Relaxed structures: ZnSnBi2

In ZnSnBi2, one Sn atom in 8 was replaced by Sc, In or Pb. All runs used one cell of 32 atoms, in which the atoms and the lattice relaxed.

Sc substituting for Sn in ZnSnBi2 (I-42d), 1 in 8, relaxed in r2SCAN:
{"group": "I-4", "cell": {"a": 9.175, "c": 26.296}, "sites": [["Bi", "8g", 0.0093, 0.2417, 0.6869], ["Bi", "8g", 0.0136, 0.7313, 0.4397], ["Bi", "8g", 0.0153, 0.2335, 0.1884], ["Bi", "8g", 0.0168, 0.7399, 0.9354], ["Sc", "2d", 0, 0.5, 0.75], ["Sn", "2a", 0, 0, 0], ["Sn", "2b", 0, 0, 0.5], ["Sn", "2c", 0, 0.5, 0.25], ["Sn", "8g", 0.247, 0.2525, 0.3752], ["Zn", "4e", 0, 0, 0.2551], ["Zn", "4f", 0, 0.5, 0.5045], ["Zn", "8g", 0.2402, 0.7533, 0.3737]]}

Sc substituting for Sn in ZnSnBi2 (I-42d), 1 in 8, relaxed in PBEsol:
{"group": "I-4", "cell": {"a": 9.109, "c": 26.194}, "sites": [["Bi", "8g", 0.0085, 0.2425, 0.6867], ["Bi", "8g", 0.0142, 0.7295, 0.4401], ["Bi", "8g", 0.0166, 0.232, 0.1886], ["Bi", "8g", 0.0189, 0.7402, 0.9349], ["Sc", "2d", 0, 0.5, 0.75], ["Sn", "2a", 0, 0, 0], ["Sn", "2b", 0, 0, 0.5], ["Sn", "2c", 0, 0.5, 0.25], ["Sn", "8g", 0.2459, 0.747, 0.1246], ["Zn", "4e", 0, 0, 0.2555], ["Zn", "4f", 0, 0.5, 0.5055], ["Zn", "8g", 0.2381, 0.7535, 0.3734]]}

In substituting for Sn in ZnSnBi2 (I-42d), 1 in 8, relaxed in r2SCAN:
{"group": "I-4", "cell": {"a": 9.181, "c": 26.255}, "sites": [["Bi", "8g", 0.0135, 0.7333, 0.4387], ["Bi", "8g", 0.0135, 0.2349, 0.1879], ["Bi", "8g", 0.0135, 0.2389, 0.6877], ["Bi", "8g", 0.0146, 0.7382, 0.9361], ["In", "2d", 0, 0.5, 0.75], ["Sn", "2a", 0, 0, 0], ["Sn", "2b", 0, 0, 0.5], ["Sn", "2c", 0, 0.5, 0.25], ["Sn", "8g", 0.2477, 0.2491, 0.3747], ["Zn", "4e", 0, 0, 0.2522], ["Zn", "4f", 0, 0.5, 0.5026], ["Zn", "8g", 0.2452, 0.7511, 0.3743]]}

In substituting for Sn in ZnSnBi2 (I-42d), 1 in 8, relaxed in PBEsol:
{"group": "I-4", "cell": {"a": 9.127, "c": 26.112}, "sites": [["Bi", "8g", 0.014, 0.7322, 0.4389], ["Bi", "8g", 0.0141, 0.2341, 0.188], ["Bi", "8g", 0.0142, 0.2386, 0.6877], ["Bi", "8g", 0.0156, 0.738, 0.9359], ["In", "2d", 0, 0.5, 0.75], ["Sn", "2a", 0, 0, 0], ["Sn", "2b", 0, 0, 0.5], ["Sn", "2c", 0, 0.5, 0.25], ["Sn", "8g", 0.2476, 0.2492, 0.3747], ["Zn", "4e", 0, 0, 0.2522], ["Zn", "4f", 0, 0.5, 0.503], ["Zn", "8g", 0.2444, 0.7507, 0.3744]]}

Pb substituting for Sn in ZnSnBi2 (I-42d), 1 in 8, relaxed in r2SCAN:
{"group": "I-4", "cell": {"a": 9.217, "c": 26.275}, "sites": [["Bi", "8g", 0.0134, 0.7373, 0.937], ["Bi", "8g", 0.0135, 0.2367, 0.1875], ["Bi", "8g", 0.0137, 0.7347, 0.4384], ["Bi", "8g", 0.0139, 0.2308, 0.6859], ["Pb", "2d", 0, 0.5, 0.75], ["Sn", "2a", 0, 0, 0], ["Sn", "2b", 0, 0, 0.5], ["Sn", "2c", 0, 0.5, 0.25], ["Sn", "8g", 0.2483, 0.2507, 0.3754], ["Zn", "4e", 0, 0, 0.2499], ["Zn", "4f", 0, 0.5, 0.5014], ["Zn", "8g", 0.2485, 0.7487, 0.3755]]}

Pb substituting for Sn in ZnSnBi2 (I-42d), 1 in 8, relaxed in PBEsol:
{"group": "I-4", "cell": {"a": 9.155, "c": 26.188}, "sites": [["Bi", "8g", 0.0142, 0.7367, 0.9369], ["Bi", "8g", 0.0142, 0.2362, 0.1875], ["Bi", "8g", 0.0145, 0.7337, 0.4385], ["Bi", "8g", 0.0147, 0.2298, 0.6859], ["Pb", "2d", 0, 0.5, 0.75], ["Sn", "2a", 0, 0, 0], ["Sn", "2b", 0, 0, 0.5], ["Sn", "2c", 0, 0.5, 0.25], ["Sn", "8g", 0.2481, 0.2506, 0.3754], ["Zn", "4e", 0, 0, 0.2496], ["Zn", "4f", 0, 0.5, 0.5015], ["Zn", "8g", 0.2482, 0.7487, 0.3754]]}

Pb substituting for Sn in ZnSnBi2 (I-42d), 1 in 8, relaxed in r2SCAN+rVV10:
{"group": "I-4", "cell": {"a": 9.159, "c": 26.122}, "sites": [["Bi", "8g", 0.0138, 0.737, 0.937], ["Bi", "8g", 0.014, 0.2364, 0.1875], ["Bi", "8g", 0.0141, 0.7342, 0.4385], ["Bi", "8g", 0.0144, 0.2304, 0.6859], ["Pb", "2d", 0, 0.5, 0.75], ["Sn", "2a", 0, 0, 0], ["Sn", "2b", 0, 0, 0.5], ["Sn", "2c", 0, 0.5, 0.25], ["Sn", "8g", 0.2482, 0.2507, 0.3753], ["Zn", "4e", 0, 0, 0.2498], ["Zn", "4f", 0, 0.5, 0.5015], ["Zn", "8g", 0.2484, 0.7486, 0.3755]]}
